Relaxed structures: GaIn3As4

In GaIn3As4, a fraction x of the As atoms was replaced by Sb. Every composition used one cell of 16 atoms with 8 of these sites, and the atoms and the lattice relaxed.

GaIn3Sb2As2 (Pmm2), relaxed in PBEsol (VASP):
{"group": "Pmm2", "cell": {"a": 4.392, "b": 8.751, "c": 6.21}, "sites": [["As", "2g", 0, 0.2375, 0.7586], ["Ga", "1a", 0, 0, 0.9818], ["In", "1b", 0, 0.5, 0.9851], ["In", "2h", 0.5, 0.2401, 0.5174], ["Sb", "1c", 0.5, 0, 0.2214], ["Sb", "1d", 0.5, 0.5, 0.2597]]}
